Crystal record: Mg2Ru3In (Cmmm)

Mg2Ru3In was derived from Mg2Rh3In (Cmmm) by replacing Rh by Ru.

We optimised the atoms and lattice with plane-wave PBEsol in our DFT code, keeping the symmetry. For comparison we relaxed it with the hybrid HSE06 (our DFT code), the machine-learned potential PET-OMat-S and r2SCAN (our DFT code).

Computing times, on virtual CPUs of a shared AMD EPYC server
Method | k-points | One run
PBEsol (our DFT code) | 9×9×12 | 57 s on 1 CPU
r2SCAN (our DFT code) | 9×9×12 | 48 s on 1 CPU
HSE06 (our DFT code) | 7×7×10 | 50 s on 6 CPUs
RPA@r2SCAN (VASP) | n/a | not given
PET-OMat-S | n/a | under 1 s on 1 CPU
PBEsol+DMFT (w2dynamics) | 10×8×8 | not given
One run is the wall time to compute the 6-atom cell from scratch, at fixed geometry with those k-points, plus any analysis of its bands, orbitals and charges, which differs between methods. The RPA's time for a cell covers about twenty starts of its program, on the primitive cell and several k-meshes, which count as one run. DMFT's k-points and times are for primitive cells, which can have fewer atoms, and one run covers its bands and all the iterations of its loop.

A machine-learned potential finds that this structure, once disturbed, distorts and gains at least 69 meV per atom. HSE06 tends to make a metal's bands too wide and its moments too large, so a GGA is often nearer to measurement. The density of states is a broadened average over interpolated bands, and can be 20% or more from the value at the Fermi level itself.

Property | Method and value
Formation energy (eV/atom) | PBEsol gives 0.234, HSE06 gives 0.152, PET-OMat-S gives 0.210, r2SCAN gives 0.171
Volume per atom (Å³) | PBEsol gives 15.28, HSE06 gives 15.45, PET-OMat-S gives 16.04, r2SCAN gives 15.48
Density of states at E_F (states/eV per atom) | PBEsol gives 1.37, HSE06 gives 0.72, r2SCAN gives 1.33
Highest phonon at Γ (cm⁻¹) | PBEsol gives 332, HSE06 gives 342, PET-OMat-S gives 326, r2SCAN gives 333

It has no band gap in PBEsol, and the states at the Fermi level are mainly Ru d. It has none in HSE06 either. Dynamical mean-field theory (PBEsol+DMFT in w2dynamics; U = 4.7 eV and J = 0.62 eV on Ru d) describes the paramagnet at 600 K. Such results depend on U and J. The paramagnet is a Fermi liquid. It has a mass enhancement of 1.5 and no large unscreened d moment.

At 0 K, PBEsol finds it unstable, with imaginary vibration at the zone centre (down to 105i cm⁻¹). In PBEsol it is unstable against its elements. The RPA's numerical error is about 5 meV per atom in a crystal with a clear gap and 15 in one without, or at times three times that, so it doesn't resolve smaller differences. In RPA@r2SCAN (VASP), at the PBEsol geometry and so with some strain energy, this crystal's formation energy from the elements is 0.166 eV/atom.

{"space_group": "Cmmm (No. 65)", "abc_angstrom": [4.358, 13.055, 3.222], "angles": [90, 90, 90], "sites": [["Mg", "4i", 0, 0.3373, 0], ["Ru", "2c", 0, 0.5, 0.5], ["Ru", "4j", 0, 0.176, 0.5], ["In", "2a", 0, 0, 0]]}